Computed properties of Zr2TiPtSi4 (Pm)

The starting structure is that of TiSi (Pnma), with 1/2 of the Ti replaced by Zr and 1/4 of the Ti replaced by Pt in one ordered arrangement.

Method
Structure relaxed by PBE in the program GPAW. Also run on that structure: SCAN (VASP). Relaxed separately: the machine-learned potential PET-OMat-S.

Computing times, on virtual CPUs of a shared server
Method | k-points | One run
PBE (GPAW) | 7×10×5 | 2.8 min on 6 CPUs
SCAN (VASP) | 7×10×5 | not given
PET-OMat-S | n/a | under 1 s on 1 CPU
One run is the wall time to compute the 8-atom cell from scratch, at fixed geometry with those k-points, plus any analysis of its bands, orbitals and charges, which differs between methods.

The density of states is a broadened average over interpolated bands, and can be 20% or more from the value at the Fermi level itself.

Structure
The crystal is monoclinic (Pm). Its primitive cell in JSON:
{"lattice_angstrom": [[5.0888, 0.0, -0.0446], [0.0, 3.7355, 0.0], [-0.0598, 0.0, 7.0423]], "species": ["Si", "Si", "Si", "Si", "Ti", "Zr", "Zr", "Pt"], "fractional": [[0.8474, 0.5, 0.5482], [0.1474, 0.0, 0.4715], [0.3676, 0.0, 0.9482], [0.6358, 0.5, 0.0632], [0.6387, 0.0, 0.328], [0.8619, 0.0, 0.8266], [0.1222, 0.5, 0.1968], [0.379, 0.5, 0.6175]]}

Stability
At 0 K, PET-OMat-S finds no imaginary vibration in a supercell of 64 atoms.

Properties
Formation energy (eV/atom): PBE gives −0.650, PET-OMat-S gives −0.665
Volume per atom (Å³): PBE gives 16.73, PET-OMat-S gives 16.56
Bulk modulus (GPa): PET-OMat-S gives 122
Density of states at E_F (states/eV per atom): PBE gives 0.49, SCAN gives 0.42

It has no band gap in PBE, and the states at the Fermi level are mainly Ti d and Zr d.